Relaxed structures: GaAlB2Sb4

Biaxial strain was applied to GaAlB2Sb4 in the (001) plane. Positive strain is tensile. Indices refer to the conventional cell of the ordered crystal (Pmm2). The atoms and the rest of the lattice relaxed, so that the only stress is the imposed one.

GaAlB2Sb4 (Pmm2), relaxed in AM05 (VASP):
{"group": "Pmm2", "cell": {"a": 3.986, "b": 7.972, "c": 5.829}, "sites": [["Al", "1d", 0.5, 0.5, 0.5006], ["B", "2g", 0, 0.2477, 0], ["Ga", "1c", 0.5, 0, 0.4996], ["Sb", "1a", 0, 0, 0.7822], ["Sb", "1b", 0, 0.5, 0.7895], ["Sb", "2h", 0.5, 0.2485, 0.2141]]}

GaAlB2Sb4 (Pmm2), relaxed in optPBE-vdW (VASP):
{"group": "Pmm2", "cell": {"a": 4.053, "b": 8.105, "c": 5.912}, "sites": [["Al", "1d", 0.5, 0.5, 0.5006], ["B", "2g", 0, 0.2484, 0], ["Ga", "1c", 0.5, 0, 0.4995], ["Sb", "1a", 0, 0, 0.7825], ["Sb", "1b", 0, 0.5, 0.7863], ["Sb", "2h", 0.5, 0.2495, 0.2156]]}

GaAlB2Sb4 (Pmm2), relaxed in PBE0+SOC (our DFT code):
{"group": "Pmm2", "cell": {"a": 3.978, "b": 7.955, "c": 5.842}, "sites": [["Al", "1d", 0.5, 0.5, 0.5005], ["B", "2g", 0, 0.2482, 0], ["Ga", "1c", 0.5, 0, 0.4996], ["Sb", "1a", 0, 0, 0.7825], ["Sb", "1b", 0, 0.5, 0.7877], ["Sb", "2h", 0.5, 0.2491, 0.2149]]}

GaAlB2Sb4 (Pmm2), relaxed in LDA (CP2K):
{"group": "Pmm2", "cell": {"a": 3.948, "b": 7.895, "c": 5.765}, "sites": [["Al", "1d", 0.5, 0.5, 0.5005], ["B", "2g", 0, 0.2481, 0], ["Ga", "1c", 0.5, 0, 0.4997], ["Sb", "1a", 0, 0, 0.7819], ["Sb", "1b", 0, 0.5, 0.7871], ["Sb", "2h", 0.5, 0.2491, 0.2154]]}

GaAlB2Sb4 (Pmm2), +1% biaxial strain in the (001) plane, relaxed in r2SCAN (our DFT code):
{"group": "Pmm2", "cell": {"a": 4.041, "b": 8.082, "c": 5.799}, "sites": [["Al", "1d", 0.5, 0.5, 0.5005], ["B", "2g", 0, 0.2478, 0], ["Ga", "1c", 0.5, 0, 0.4996], ["Sb", "1a", 0, 0, 0.7805], ["Sb", "1b", 0, 0.5, 0.7864], ["Sb", "2h", 0.5, 0.2487, 0.2165]]}

GaAlB2Sb4 (Pmm2), +1% biaxial strain in the (001) plane, relaxed in PBEsol (our DFT code):
{"group": "Pmm2", "cell": {"a": 4.013, "b": 8.025, "c": 5.777}, "sites": [["Al", "1d", 0.5, 0.5, 0.5006], ["B", "2g", 0, 0.2478, 0], ["Ga", "1c", 0.5, 0, 0.4996], ["Sb", "1a", 0, 0, 0.7824], ["Sb", "1b", 0, 0.5, 0.789], ["Sb", "2h", 0.5, 0.2486, 0.2142]]}

GaAlB2Sb4 (Pmm2), +1% biaxial strain in the (001) plane, relaxed in AM05 (VASP):
{"group": "Pmm2", "cell": {"a": 4.026, "b": 8.051, "c": 5.787}, "sites": [["Al", "1d", 0.5, 0.5, 0.5005], ["B", "2g", 0, 0.2477, 0], ["Ga", "1c", 0.5, 0, 0.4996], ["Sb", "1a", 0, 0, 0.782], ["Sb", "1b", 0, 0.5, 0.7891], ["Sb", "2h", 0.5, 0.2484, 0.2144]]}

GaAlB2Sb4 (Pmm2), +1% biaxial strain in the (001) plane, relaxed in optPBE-vdW (VASP):
{"group": "Pmm2", "cell": {"a": 4.093, "b": 8.186, "c": 5.871}, "sites": [["Al", "1d", 0.5, 0.5, 0.5005], ["B", "2g", 0, 0.2484, 0], ["Ga", "1c", 0.5, 0, 0.4995], ["Sb", "1a", 0, 0, 0.7823], ["Sb", "1b", 0, 0.5, 0.7859], ["Sb", "2h", 0.5, 0.2494, 0.2159]]}

GaAlB2Sb4 (Pmm2), +1% biaxial strain in the (001) plane, relaxed in HSE06 (VASP):
{"group": "Pmm2", "cell": {"a": 4.024, "b": 8.046, "c": 5.802}, "sites": [["Al", "1d", 0.5, 0.5, 0.5005], ["B", "2g", 0, 0.2482, 0], ["Ga", "1c", 0.5, 0, 0.4997], ["Sb", "1a", 0, 0, 0.7821], ["Sb", "1b", 0, 0.5, 0.7871], ["Sb", "2h", 0.5, 0.2491, 0.2153]]}

GaAlB2Sb4 (Pmm2), +1% biaxial strain in the (001) plane, relaxed in PBE0+SOC (our DFT code):
{"group": "Pmm2", "cell": {"a": 4.018, "b": 8.035, "c": 5.802}, "sites": [["Al", "1d", 0.5, 0.5, 0.5005], ["B", "2g", 0, 0.2482, 0], ["Ga", "1c", 0.5, 0, 0.4997], ["Sb", "1a", 0, 0, 0.7822], ["Sb", "1b", 0, 0.5, 0.7872], ["Sb", "2h", 0.5, 0.2491, 0.2152]]}

GaAlB2Sb4 (Pmm2), +2% biaxial strain in the (001) plane, relaxed in r2SCAN (our DFT code):
{"group": "Pmm2", "cell": {"a": 4.081, "b": 8.162, "c": 5.758}, "sites": [["Al", "1d", 0.5, 0.5, 0.5005], ["B", "2g", 0, 0.2479, 0], ["Ga", "1c", 0.5, 0, 0.4997], ["Sb", "1a", 0, 0, 0.7803], ["Sb", "1b", 0, 0.5, 0.786], ["Sb", "2h", 0.5, 0.2486, 0.2168]]}

GaAlB2Sb4 (Pmm2), +2% biaxial strain in the (001) plane, relaxed in PBEsol (our DFT code):
{"group": "Pmm2", "cell": {"a": 4.053, "b": 8.105, "c": 5.733}, "sites": [["Al", "1d", 0.5, 0.5, 0.5005], ["B", "2g", 0, 0.2478, 0], ["Ga", "1c", 0.5, 0, 0.4997], ["Sb", "1a", 0, 0, 0.7822], ["Sb", "1b", 0, 0.5, 0.7887], ["Sb", "2h", 0.5, 0.2485, 0.2144]]}

GaAlB2Sb4 (Pmm2), +2% biaxial strain in the (001) plane, relaxed in AM05 (VASP):
{"group": "Pmm2", "cell": {"a": 4.065, "b": 8.131, "c": 5.743}, "sites": [["Al", "1d", 0.5, 0.5, 0.5004], ["B", "2g", 0, 0.2478, 0], ["Ga", "1c", 0.5, 0, 0.4997], ["Sb", "1a", 0, 0, 0.7819], ["Sb", "1b", 0, 0.5, 0.7888], ["Sb", "2h", 0.5, 0.2483, 0.2146]]}

GaAlB2Sb4 (Pmm2), +2% biaxial strain in the (001) plane, relaxed in optPBE-vdW (VASP):
{"group": "Pmm2", "cell": {"a": 4.134, "b": 8.268, "c": 5.829}, "sites": [["Al", "1d", 0.5, 0.5, 0.5005], ["B", "2g", 0, 0.2484, 0], ["Ga", "1c", 0.5, 0, 0.4996], ["Sb", "1a", 0, 0, 0.7821], ["Sb", "1b", 0, 0.5, 0.7855], ["Sb", "2h", 0.5, 0.2493, 0.2162]]}

GaAlB2Sb4 (Pmm2), +2% biaxial strain in the (001) plane, relaxed in HSE06 (VASP):
{"group": "Pmm2", "cell": {"a": 4.064, "b": 8.126, "c": 5.762}, "sites": [["Al", "1d", 0.5, 0.5, 0.5004], ["B", "2g", 0, 0.2482, 0], ["Ga", "1c", 0.5, 0, 0.4998], ["Sb", "1a", 0, 0, 0.7819], ["Sb", "1b", 0, 0.5, 0.7867], ["Sb", "2h", 0.5, 0.249, 0.2157]]}

GaAlB2Sb4 (Pmm2), +2% biaxial strain in the (001) plane, relaxed in PBE0+SOC (our DFT code):
{"group": "Pmm2", "cell": {"a": 4.058, "b": 8.115, "c": 5.763}, "sites": [["Al", "1d", 0.5, 0.5, 0.5004], ["B", "2g", 0, 0.2482, 0], ["Ga", "1c", 0.5, 0, 0.4997], ["Sb", "1a", 0, 0, 0.7819], ["Sb", "1b", 0, 0.5, 0.7868], ["Sb", "2h", 0.5, 0.249, 0.2156]]}

GaAlB2Sb4 (Pmm2), +3% biaxial strain in the (001) plane, relaxed in r2SCAN (our DFT code):
{"group": "Pmm2", "cell": {"a": 4.121, "b": 8.242, "c": 5.716}, "sites": [["Al", "1d", 0.5, 0.5, 0.5004], ["B", "2g", 0, 0.2478, 0], ["Ga", "1c", 0.5, 0, 0.4997], ["Sb", "1a", 0, 0, 0.7801], ["Sb", "1b", 0, 0.5, 0.7856], ["Sb", "2h", 0.5, 0.2485, 0.2171]]}

GaAlB2Sb4 (Pmm2), +3% biaxial strain in the (001) plane, relaxed in PBEsol (our DFT code):
{"group": "Pmm2", "cell": {"a": 4.093, "b": 8.184, "c": 5.687}, "sites": [["Al", "1d", 0.5, 0.5, 0.5004], ["B", "2g", 0, 0.2478, 0], ["Ga", "1c", 0.5, 0, 0.4998], ["Sb", "1a", 0, 0, 0.7822], ["Sb", "1b", 0, 0.5, 0.7884], ["Sb", "2h", 0.5, 0.2484, 0.2146]]}

GaAlB2Sb4 (Pmm2), +3% biaxial strain in the (001) plane, relaxed in AM05 (VASP):
{"group": "Pmm2", "cell": {"a": 4.105, "b": 8.21, "c": 5.699}, "sites": [["Al", "1d", 0.5, 0.5, 0.5004], ["B", "2g", 0, 0.2478, 0], ["Ga", "1c", 0.5, 0, 0.4998], ["Sb", "1a", 0, 0, 0.7818], ["Sb", "1b", 0, 0.5, 0.7885], ["Sb", "2h", 0.5, 0.2482, 0.2148]]}

GaAlB2Sb4 (Pmm2), +3% biaxial strain in the (001) plane, relaxed in optPBE-vdW (VASP):
{"group": "Pmm2", "cell": {"a": 4.174, "b": 8.349, "c": 5.784}, "sites": [["Al", "1d", 0.5, 0.5, 0.5004], ["B", "2g", 0, 0.2484, 0], ["Ga", "1c", 0.5, 0, 0.4997], ["Sb", "1a", 0, 0, 0.7819], ["Sb", "1b", 0, 0.5, 0.7851], ["Sb", "2h", 0.5, 0.2492, 0.2165]]}

GaAlB2Sb4 (Pmm2), +3% biaxial strain in the (001) plane, relaxed in HSE06 (VASP):
{"group": "Pmm2", "cell": {"a": 4.104, "b": 8.206, "c": 5.721}, "sites": [["Al", "1d", 0.5, 0.5, 0.5003], ["B", "2g", 0, 0.2482, 0], ["Ga", "1c", 0.5, 0, 0.4998], ["Sb", "1a", 0, 0, 0.7816], ["Sb", "1b", 0, 0.5, 0.7862], ["Sb", "2h", 0.5, 0.2489, 0.216]]}

GaAlB2Sb4 (Pmm2), +3% biaxial strain in the (001) plane, relaxed in PBE0+SOC (our DFT code):
{"group": "Pmm2", "cell": {"a": 4.098, "b": 8.194, "c": 5.723}, "sites": [["Al", "1d", 0.5, 0.5, 0.5004], ["B", "2g", 0, 0.2482, 0], ["Ga", "1c", 0.5, 0, 0.4998], ["Sb", "1a", 0, 0, 0.7816], ["Sb", "1b", 0, 0.5, 0.7863], ["Sb", "2h", 0.5, 0.2489, 0.216]]}

GaAlB2Sb4 (Pmm2), +3% biaxial strain in the (001) plane, relaxed in LDA (CP2K):
{"group": "Pmm2", "cell": {"a": 4.067, "b": 8.132, "c": 5.637}, "sites": [["Al", "1d", 0.5, 0.5, 0.5002], ["B", "2g", 0, 0.248, 0], ["Ga", "1c", 0.5, 0, 0.4999], ["Sb", "1a", 0, 0, 0.7811], ["Sb", "1b", 0, 0.5, 0.786], ["Sb", "2h", 0.5, 0.2487, 0.2164]]}

GaAlB2Sb4 (Pmm2), +3% biaxial strain in the (001) plane, other dimensions held, relaxed in r2SCAN (our DFT code):
{"group": "Pmm2", "cell": {"a": 4.121, "b": 8.242, "c": 5.84}, "sites": [["Al", "1d", 0.5, 0.5, 0.5005], ["B", "2g", 0, 0.2479, 0], ["Ga", "1c", 0.5, 0, 0.4996], ["Sb", "1a", 0, 0, 0.7801], ["Sb", "1b", 0, 0.5, 0.7854], ["Sb", "2h", 0.5, 0.2487, 0.2172]]}

GaAlB2Sb4 (Pmm2), +3% biaxial strain in the (001) plane, other dimensions held, relaxed in PBEsol (our DFT code):
{"group": "Pmm2", "cell": {"a": 4.093, "b": 8.184, "c": 5.824}, "sites": [["Al", "1d", 0.5, 0.5, 0.5006], ["B", "2g", 0, 0.2479, 0], ["Ga", "1c", 0.5, 0, 0.4996], ["Sb", "1a", 0, 0, 0.7821], ["Sb", "1b", 0, 0.5, 0.7882], ["Sb", "2h", 0.5, 0.2486, 0.2148]]}

GaAlB2Sb4 (Pmm2), +3% biaxial strain in the (001) plane, other dimensions held, relaxed in AM05 (VASP):
{"group": "Pmm2", "cell": {"a": 4.105, "b": 8.21, "c": 5.83}, "sites": [["Al", "1d", 0.5, 0.5, 0.5005], ["B", "2g", 0, 0.2479, 0], ["Ga", "1c", 0.5, 0, 0.4996], ["Sb", "1a", 0, 0, 0.7818], ["Sb", "1b", 0, 0.5, 0.7882], ["Sb", "2h", 0.5, 0.2484, 0.2149]]}

GaAlB2Sb4 (Pmm2), +3% biaxial strain in the (001) plane, other dimensions held, relaxed in optPBE-vdW (VASP):
{"group": "Pmm2", "cell": {"a": 4.174, "b": 8.349, "c": 5.912}, "sites": [["Al", "1d", 0.5, 0.5, 0.5005], ["B", "2g", 0, 0.2485, 0], ["Ga", "1c", 0.5, 0, 0.4995], ["Sb", "1a", 0, 0, 0.7822], ["Sb", "1b", 0, 0.5, 0.785], ["Sb", "2h", 0.5, 0.2494, 0.2164]]}

GaAlB2Sb4 (Pmm2), +3% biaxial strain in the (001) plane, other dimensions held, relaxed in HSE06 (VASP):
{"group": "Pmm2", "cell": {"a": 4.104, "b": 8.206, "c": 5.84}, "sites": [["Al", "1d", 0.5, 0.5, 0.5004], ["B", "2g", 0, 0.2483, 0], ["Ga", "1c", 0.5, 0, 0.4997], ["Sb", "1a", 0, 0, 0.7817], ["Sb", "1b", 0, 0.5, 0.7861], ["Sb", "2h", 0.5, 0.2491, 0.2161]]}

GaAlB2Sb4 (Pmm2), +3% biaxial strain in the (001) plane, other dimensions held, relaxed in PBE0+SOC (our DFT code):
{"group": "Pmm2", "cell": {"a": 4.098, "b": 8.194, "c": 5.842}, "sites": [["Al", "1d", 0.5, 0.5, 0.5005], ["B", "2g", 0, 0.2483, 0], ["Ga", "1c", 0.5, 0, 0.4997], ["Sb", "1a", 0, 0, 0.7817], ["Sb", "1b", 0, 0.5, 0.7862], ["Sb", "2h", 0.5, 0.249, 0.216]]}
